Relaxed structures: CuCNS

In CuCNS, one Cu atom in 8 was replaced by Co, Hg or Pb. All runs used one cell of 32 atoms, in which the atoms and the lattice relaxed.

Co substituting for Cu in CuCNS (P63mc), 1 in 8, spin-polarized, relaxed in r2SCAN:
{"group": "P3m1", "cell": {"a": 7.532, "c": 10.964}, "sites": [["C", "1a", 0, 0, 0.7127], ["C", "1c", "2/3", "1/3", 0.2215], ["C", "3d", 0.0004, 0.5002, 0.7223], ["C", "3d", 0.1676, 0.3352, 0.2211], ["Co", "1a", 0, 0, 0.9915], ["Cu", "1c", "2/3", "1/3", 0.4996], ["Cu", "3d", 0.0042, 0.5021, 0.0006], ["Cu", "3d", 0.169, 0.3381, 0.4989], ["N", "1a", 0, 0, 0.8192], ["N", "1c", "2/3", "1/3", 0.3278], ["N", "3d", 0.0007, 0.5004, 0.8285], ["N", "3d", 0.169, 0.3379, 0.3273], ["S", "1a", 0, 0, 0.562], ["S", "1c", "2/3", "1/3", 0.0701], ["S", "3d", 0.1626, 0.3252, 0.069], ["S", "3d", 0.5003, 0.0006, 0.5706]]}

Co substituting for Cu in CuCNS (P63mc), 1 in 8, spin-polarized, relaxed in PBEsol:
{"group": "P3m1", "cell": {"a": 7.441, "c": 10.899}, "sites": [["C", "1a", 0, 0, 0.7168], ["C", "1c", "2/3", "1/3", 0.2208], ["C", "3d", 0.0011, 0.5005, 0.7217], ["C", "3d", 0.1667, 0.3333, 0.2205], ["Co", "1a", 0, 0, 0.9935], ["Cu", "1c", "2/3", "1/3", 0.4993], ["Cu", "3d", 0.0059, 0.503, 0.0007], ["Cu", "3d", 0.1677, 0.3353, 0.4987], ["N", "1a", 0, 0, 0.8248], ["N", "1c", "2/3", "1/3", 0.3284], ["N", "3d", 0.002, 0.501, 0.8292], ["N", "3d", 0.1675, 0.335, 0.328], ["S", "1a", 0, 0, 0.5647], ["S", "1c", "2/3", "1/3", 0.0681], ["S", "3d", 0.1601, 0.3202, 0.0667], ["S", "3d", 0.5001, 0.0002, 0.5689]]}

Hg substituting for Cu in CuCNS (P63mc), 1 in 8, spin-polarized, relaxed in r2SCAN:
{"group": "P3m1", "cell": {"a": 7.81, "c": 11.016}, "sites": [["C", "1a", 0, 0, 0.6875], ["C", "1c", "2/3", "1/3", 0.2245], ["C", "3d", 0.1892, 0.3785, 0.2242], ["C", "3d", 0.5036, 0.0072, 0.723], ["Cu", "1c", "2/3", "1/3", 0.5025], ["Cu", "3d", 0.1739, 0.3478, 0.5006], ["Cu", "3d", 0.5068, 0.0136, 0.0001], ["Hg", "1a", 0, 0, 0.0135], ["N", "1a", 0, 0, 0.793], ["N", "1c", "2/3", "1/3", 0.3302], ["N", "3d", 0.1835, 0.3671, 0.3298], ["N", "3d", 0.5058, 0.0115, 0.8287], ["S", "1a", 0, 0, 0.537], ["S", "1c", "2/3", "1/3", 0.0727], ["S", "3d", 0.1903, 0.3806, 0.0746], ["S", "3d", 0.5008, 0.0017, 0.5718]]}

Hg substituting for Cu in CuCNS (P63mc), 1 in 8, spin-polarized, relaxed in PBEsol:
{"group": "P3m1", "cell": {"a": 7.733, "c": 10.952}, "sites": [["C", "1a", 0, 0, 0.6919], ["C", "1c", "2/3", "1/3", 0.2235], ["C", "3d", 0.1899, 0.3798, 0.224], ["C", "3d", 0.5037, 0.0074, 0.722], ["Cu", "1c", "2/3", "1/3", 0.5019], ["Cu", "3d", 0.1726, 0.3452, 0.5007], ["Cu", "3d", 0.5064, 0.0128, 0.9995], ["Hg", "1a", 0, 0, 0.0163], ["N", "1a", 0, 0, 0.7986], ["N", "1c", "2/3", "1/3", 0.3305], ["N", "3d", 0.1827, 0.3653, 0.3308], ["N", "3d", 0.5057, 0.0115, 0.829], ["S", "1a", 0, 0, 0.54], ["S", "1c", "2/3", "1/3", 0.0705], ["S", "3d", 0.1903, 0.3805, 0.0731], ["S", "3d", 0.5008, 0.0017, 0.5695]]}

Pb substituting for Cu in CuCNS (P63mc), 1 in 8, spin-polarized, relaxed in r2SCAN:
32
Lattice="3.8811 -6.6484 0.0543 -7.6845 0.0441 0.196 0.2722 0.246 -11.0321" pbc="T T T"
Pb -0.979 -1.173 -10.059
N 0.43 -4.382 -9.163
N -5.756 -0.857 -9.022
N -3.467 -4.237 -8.948
N -2.844 -0.966 -8.492
C 0.248 -4.338 -8.012
C -5.729 -0.876 -7.853
C -3.577 -4.176 -7.788
C -2.479 -0.883 -7.38
S 0.053 -4.211 -6.361
S -5.724 -0.879 -6.191
S -3.692 -4.143 -6.125
S -1.918 -0.777 -5.839
Cu 0.059 -2.012 -5.656
Cu 2.018 -5.037 -5.531
Cu -1.795 -5.307 -5.392
Cu -3.882 -2 -5.187
N 0.163 -2.104 -3.77
N 2.085 -4.957 -3.654
N -1.747 -5.409 -3.499
N -3.829 -2.047 -3.298
C 0.297 -2.297 -2.629
C 2.121 -5.183 -2.512
C -1.765 -5.518 -2.338
C -3.738 -2.12 -2.138
S 0.476 -2.59 -1.022
S 2.208 -5.663 -0.921
S -1.762 -5.591 -0.673
S -3.688 -2.238 -0.48
Cu 0.316 -4.755 -0.011
Cu -5.666 -1.101 0.131
Cu -3.683 -4.477 0.188

Pb substituting for Cu in CuCNS (P63mc), 1 in 8, spin-polarized, relaxed in PBEsol:
32
Lattice="3.8369 -6.584 0.0218 -7.6039 0.0404 0.1716 0.2353 0.1703 -10.9826" pbc="T T T"
Cu -3.401 -4.225 -10.817
Pb -0.97 -1.205 -10.111
N 0.352 -4.361 -9.14
N -5.71 -0.91 -9.017
N -3.466 -4.255 -8.943
N -2.808 -1.044 -8.549
C 0.2 -4.344 -7.976
C -3.574 -4.197 -7.775
C -5.681 -0.921 -7.84
C -2.469 -0.955 -7.421
S 0.033 -4.231 -6.318
S -5.68 -0.923 -6.175
S -3.691 -4.169 -6.108
S -1.922 -0.846 -5.87
Cu 0.03 -2.049 -5.649
Cu 1.968 -5.118 -5.514
Cu -1.806 -5.317 -5.404
Cu -3.847 -2.032 -5.212
N 0.14 -2.114 -3.787
N 2.032 -5.021 -3.658
N -1.757 -5.394 -3.531
N -3.807 -2.071 -3.34
C 0.316 -2.281 -2.639
C 2.068 -5.144 -2.493
C -1.765 -5.468 -2.36
C -3.709 -2.112 -2.171
S 0.535 -2.552 -1.03
S 2.169 -5.559 -0.877
S -1.756 -5.503 -0.689
S -3.638 -2.189 -0.507
Cu 0.265 -4.646 -0.018
Cu -5.593 -1.057 0.11
